In2CuTiS4 (Amm2)

This crystal was derived from In2CuMnS4 (I-42m) by rearranging the Mn and Cu atoms into a pattern of space group Amm2, then replacing Mn by Ti.

PBEsol: plane-wave DFT (VASP), gave the structure
MACE-MPA-0: machine-learned potential, relaxed for itself
r2SCAN: meta-GGA DFT (GPAW), relaxed for itself

Computing times, on virtual CPUs of a shared Intel Xeon server
Method | k-points | One run
PBEsol (VASP) | 9×6×6 | not given
TASK (VASP) | 9×6×6 | not given
r2SCAN (GPAW) | 9×6×6 | 5.7 min on 8 CPUs
MACE-MPA-0 | n/a | under 1 s on 1 CPU
PBEsol+DMFT (w2dynamics) | 8×6×6 | not given
One run is the wall time to compute the 8-atom cell from scratch, at fixed geometry with those k-points, plus any analysis of its bands, orbitals and charges, which differs between methods. DMFT's k-points and times are for primitive cells, which can have fewer atoms, and one run covers its bands and all the iterations of its loop.

The cell's proportions changed by 22% as it relaxed. A machine-learned potential finds that this structure, once disturbed, distorts and gains at least 58 meV per atom. The formation energy's elemental references include the S8 molecule. The density of states is a broadened average over interpolated bands, and can be 20% or more from the value at the Fermi level itself.

The crystal is orthorhombic (Amm2). Its primitive cell in extended XYZ format, in Å:
8
Lattice="-2.7153 -2.7153 0 -2.6259 2.6259 -6.3693 2.6259 -2.6259 -6.3693" pbc="T T T"
S -1.455 1.455 -5.039
S 1.424 -1.424 -5.039
S -1.373 -1.342 -7.243
S -1.373 -1.342 -1.706
Ti -0.016 0.016 -6.016
Cu -0.016 0.016 -0.369
In -0.267 -2.448 -9.586
In -2.48 -0.236 -9.586

At 0 K, MACE-MPA-0 finds almost no stiffness against one strain.

Formation energy (eV/atom): PBEsol gives −0.523, MACE-MPA-0 gives −0.566, r2SCAN gives −0.673
Volume per atom (Å³): PBEsol gives 22.71, MACE-MPA-0 gives 23.88, r2SCAN gives 23.45
Density of states at E_F (states/eV per atom): PBEsol gives 0.56, r2SCAN gives 0.59

It has no band gap in PBEsol. The hybrid HSE06 in the program VASP has no result, as it failed a test of convergence. Dynamical mean-field theory (PBEsol+DMFT in w2dynamics; U = 3.7 eV and J = 0.57 eV on Ti d; a static U of 3 eV on S p) describes the paramagnet at 600 K. Such results depend on U and J, and some true Mott insulators stay metals. The paramagnet is a Fermi liquid. It has a mass enhancement of 1.3 and no large unscreened d moment.